Relaxed structures: HfTiNbN3

Biaxial strain was applied to HfTiNbN3 in the (0001) plane. Positive strain is tensile. The atoms and the rest of the lattice relaxed, so that the only stress is the imposed one.

HfTiNbN3 (P3m1), relaxed in PBE (VASP):
{"group": "P3m1", "cell": {"a": 3.124, "c": 7.608}, "sites": [["Hf", "1c", "2/3", "1/3", 0.6698], ["N", "1a", 0, 0, 0.5005], ["N", "1b", "1/3", "2/3", 0.8411], ["N", "1c", "2/3", "1/3", 0.1555], ["Nb", "1b", "1/3", "2/3", 0.3252], ["Ti", "1a", 0, 0, 0.008]]}

HfTiNbN3 (P3m1), -0.8% biaxial strain in the (0001) plane, relaxed in PBE (VASP):
{"group": "P3m1", "cell": {"a": 3.099, "c": 7.665}, "sites": [["Hf", "1c", "2/3", "1/3", 0.6701], ["N", "1a", 0, 0, 0.5006], ["N", "1b", "1/3", "2/3", 0.8418], ["N", "1c", "2/3", "1/3", 0.1551], ["Nb", "1b", "1/3", "2/3", 0.3256], ["Ti", "1a", 0, 0, 0.0069]]}

HfTiNbN3 (P3m1), -1.6% biaxial strain in the (0001) plane, relaxed in PBE (VASP):
{"group": "P3m1", "cell": {"a": 3.074, "c": 7.728}, "sites": [["Hf", "1c", "2/3", "1/3", 0.6705], ["N", "1a", 0, 0, 0.5007], ["N", "1b", "1/3", "2/3", 0.8426], ["N", "1c", "2/3", "1/3", 0.1547], ["Nb", "1b", "1/3", "2/3", 0.3259], ["Ti", "1a", 0, 0, 0.0055]]}

HfTiNbN3 (P3m1), -2.4% biaxial strain in the (0001) plane, relaxed in PBE (VASP):
{"group": "P3m1", "cell": {"a": 3.049, "c": 7.791}, "sites": [["Hf", "1c", "2/3", "1/3", 0.6711], ["N", "1a", 0, 0, 0.5008], ["N", "1b", "1/3", "2/3", 0.8434], ["N", "1c", "2/3", "1/3", 0.1543], ["Nb", "1b", "1/3", "2/3", 0.3261], ["Ti", "1a", 0, 0, 0.0042]]}

HfTiNbN3 (P3m1), -2.4% biaxial strain in the (0001) plane, other dimensions held, relaxed in PBE (VASP) (doubtful):
{"group": "P3m1", "cell": {"a": 3.049, "c": 7.608}, "sites": [["Hf", "1c", "2/3", "1/3", 0.6706], ["N", "1a", 0, 0, 0.5], ["N", "1b", "1/3", "2/3", 0.8437], ["N", "1c", "2/3", "1/3", 0.1544], ["Nb", "1b", "1/3", "2/3", 0.3257], ["Ti", "1a", 0, 0, 0.0055]]}
